Relaxed structures: KSc2TaO6

In KSc2TaO6, every Sc atom was replaced by Al, Ti, La or Bi. Each began in the structure of KSc2TaO6, and the atoms and the lattice relaxed within its symmetry.

KSc2TaO6 (P4mm), unstable to distortion according to a learned potential, relaxed in RPBE (our DFT code):
{"group": "P4mm", "cell": {"a": 3.969, "c": 8.675}, "sites": [["K", "1b", 0.5, 0.5, 0.225], ["O", "1a", 0, 0, 0.2523], ["O", "1a", 0, 0, 0.7735], ["O", "2c", 0, 0.5, 0.0061], ["O", "2c", 0, 0.5, 0.5531], ["Sc", "1a", 0, 0, 0.4749], ["Sc", "1b", 0.5, 0.5, 0.6633], ["Ta", "1a", 0, 0, 0.9924]]}

KSc2TaO6 (P4mm), unstable to distortion according to a learned potential, relaxed in r2SCAN (our DFT code):
{"group": "P4mm", "cell": {"a": 3.936, "c": 8.25}, "sites": [["K", "1b", 0.5, 0.5, 0.2304], ["O", "1a", 0, 0, 0.2461], ["O", "1a", 0, 0, 0.7639], ["O", "2c", 0, 0.5, 0.554], ["O", "2c", 0, 0.5, 0.9984], ["Sc", "1a", 0, 0, 0.4854], ["Sc", "1b", 0.5, 0.5, 0.6748], ["Ta", "1a", 0, 0, 0.9944]]}

KAl2TaO6 (P4mm), unstable to distortion according to a learned potential, relaxed in RPBE (our DFT code):
{"group": "P4mm", "cell": {"a": 3.905, "c": 7.91}, "sites": [["Al", "1a", 0, 0, 0.502], ["Al", "1b", 0.5, 0.5, 0.6278], ["K", "1b", 0.5, 0.5, 0.2401], ["O", "1a", 0, 0, 0.2743], ["O", "1a", 0, 0, 0.7522], ["O", "2c", 0, 0.5, 0.0075], ["O", "2c", 0, 0.5, 0.5456], ["Ta", "1a", 0, 0, 0.9973]]}

KTi2TaO6 (P4mm), spin-polarized, not the ground state, unstable to distortion according to a learned potential, relaxed in RPBE (our DFT code):
{"group": "P4mm", "cell": {"a": 3.834, "c": 10.308}, "sites": [["K", "1b", 0.5, 0.5, 0.2139], ["O", "1a", 0, 0, 0.3273], ["O", "1a", 0, 0, 0.7717], ["O", "2c", 0, 0.5, 0.0007], ["O", "2c", 0, 0.5, 0.5539], ["Ta", "1a", 0, 0, 0.9486], ["Ti", "1a", 0, 0, 0.4936], ["Ti", "1b", 0.5, 0.5, 0.6355]]}

KLa2TaO6 (P4mm), unstable to distortion according to a learned potential, relaxed in RPBE (our DFT code):
{"group": "P4mm", "cell": {"a": 4.132, "c": 9.4}, "sites": [["K", "1b", 0.5, 0.5, 0.1895], ["La", "1a", 0, 0, 0.4696], ["La", "1b", 0.5, 0.5, 0.7265], ["O", "1a", 0, 0, 0.2086], ["O", "1a", 0, 0, 0.7877], ["O", "2c", 0, 0.5, 0.5756], ["O", "2c", 0, 0.5, 0.9877], ["Ta", "1a", 0, 0, 0.9915]]}

KBi2TaO6 (P4mm), unstable to distortion according to a learned potential, relaxed in r2SCAN (our DFT code):
{"group": "P4mm", "cell": {"a": 4.003, "c": 9.724}, "sites": [["Bi", "1a", 0, 0, 0.513], ["Bi", "1b", 0.5, 0.5, 0.7479], ["K", "1b", 0.5, 0.5, 0.1843], ["O", "1a", 0, 0, 0.1729], ["O", "1a", 0, 0, 0.7699], ["O", "2c", 0, 0.5, 0.5998], ["O", "2c", 0, 0.5, 0.9659], ["Ta", "1a", 0, 0, 0.9805]]}

KTi2TaO6 (P4mm), held on the lattice of KSc2TaO6, spin-polarized, relaxed in PBE (VASP):
{"group": "P4mm", "cell": {"a": 3.966, "c": 8.373}, "sites": [["K", "1b", 0.5, 0.5, 0.2351], ["O", "1a", 0, 0, 0.2826], ["O", "1a", 0, 0, 0.7629], ["O", "2c", 0, 0.5, 0.0154], ["O", "2c", 0, 0.5, 0.5403], ["Ta", "1a", 0, 0, 0.9841], ["Ti", "1a", 0, 0, 0.4929], ["Ti", "1b", 0.5, 0.5, 0.6309]]}

KTi2TaO6 (P4mm), held on the lattice of KSc2TaO6, spin-polarized, relaxed in RPBE (our DFT code):
{"group": "P4mm", "cell": {"a": 3.969, "c": 8.679}, "sites": [["K", "1b", 0.5, 0.5, 0.2323], ["O", "1a", 0, 0, 0.2928], ["O", "1a", 0, 0, 0.7655], ["O", "2c", 0, 0.5, 0.0129], ["O", "2c", 0, 0.5, 0.5423], ["Ta", "1a", 0, 0, 0.976], ["Ti", "1a", 0, 0, 0.4927], ["Ti", "1b", 0.5, 0.5, 0.6303]]}
